Relaxed structures: MgInAlO4

Films of MgInAlO4 with (11-20) faces were cut to different thicknesses. Each has the bulk's composition, and bare surfaces. Indices refer to the conventional cell of the ordered crystal (R3m). The in-plane lattice was held at the bulk's, and all atoms relaxed.

The (11-20) surface of MgInAlO4 (R3m), 4.9 Å film, relaxed in PBEsol (VASP):
21
Lattice="8.6022 0 0 -1.2545 5.5498 0 0 0 16.285" pbc="T T F"
O 2.899 3.675 6.406
O 6.395 4.243 6.396
O 0.72 1.402 6.501
Mg 2.704 1.733 6.547
O 4.876 1.964 6.605
In 7.795 2.753 6.58
Al 4.666 3.731 6.675
In 8.577 0.067 8.143
O 3.243 0.704 8.143
Al 5.141 1.06 8.143
O 7 1.516 8.143
O 0.085 3.992 8.143
Mg 2.088 4.332 8.143
O 4.439 4.823 8.143
Al 4.666 3.731 9.61
Mg 2.704 1.733 9.738
O 4.876 1.964 9.68
In 7.795 2.753 9.705
O 0.72 1.402 9.784
O 2.899 3.675 9.879
O 6.395 4.243 9.889

The (11-20) surface of MgInAlO4 (R3m), 6.6 Å film, relaxed in PBEsol (VASP):
28
Lattice="8.6022 0 0 -1.2545 5.5498 0 0 0 17.9275" pbc="T T F"
O 2.923 3.677 6.336
O 6.374 4.274 6.394
O 0.726 1.412 6.498
Mg 2.707 1.752 6.594
O 4.927 2.004 6.646
In 7.743 2.729 6.668
Al 4.661 3.762 6.707
In 8.571 0.025 7.995
Mg 2.069 4.338 8.019
Al 5.181 1.086 8.149
O 0.106 3.966 8.109
O 3.305 0.728 8.192
O 7.032 1.506 8.243
O 4.339 4.816 8.19
O 4.966 2.041 9.737
O 2.678 3.503 9.736
O 6.404 4.281 9.684
O 0.734 1.191 9.819
Al 4.553 3.861 9.779
Mg 2.697 1.563 9.908
In 7.944 2.8 9.933
Al 5.288 0.987 11.221
Mg 2.079 4.526 11.333
O 4.3 4.778 11.281
In 7.116 5.504 11.259
O 0.098 4.187 11.429
O 7.001 1.5 11.534
O 3.551 0.902 11.592

The (11-20) surface of MgInAlO4 (R3m), 8.2 Å film, relaxed in PBEsol (VASP):
35
Lattice="8.6022 0 0 -1.2545 5.5498 0 0 0 19.57" pbc="T T F"
O 2.927 3.689 6.357
O 6.378 4.29 6.408
O 0.716 1.403 6.497
Mg 2.7 1.757 6.553
O 4.937 2.023 6.644
In 7.745 2.73 6.614
Al 4.665 3.775 6.719
In 8.548 0.015 8.054
O 3.314 0.727 8.124
O 0.117 3.955 8.083
Mg 2.084 4.338 8.053
Al 5.171 1.107 8.161
O 7.008 1.529 8.2
O 4.361 4.834 8.213
O 0.731 1.141 9.785
Mg 2.667 1.548 9.785
O 4.913 2.03 9.785
In 7.931 2.774 9.785
O 2.728 3.522 9.785
Al 4.599 3.894 9.785
O 6.437 4.32 9.785
O 3.314 0.727 11.446
Al 5.171 1.107 11.409
O 7.008 1.529 11.37
O 4.361 4.834 11.357
In 8.548 0.015 11.516
O 0.117 3.955 11.487
Mg 2.084 4.338 11.517
O 4.937 2.023 12.926
Al 4.665 3.775 12.851
Mg 2.7 1.757 13.017
In 7.745 2.73 12.956
O 0.716 1.403 13.073
O 2.927 3.689 13.213
O 6.378 4.29 13.162
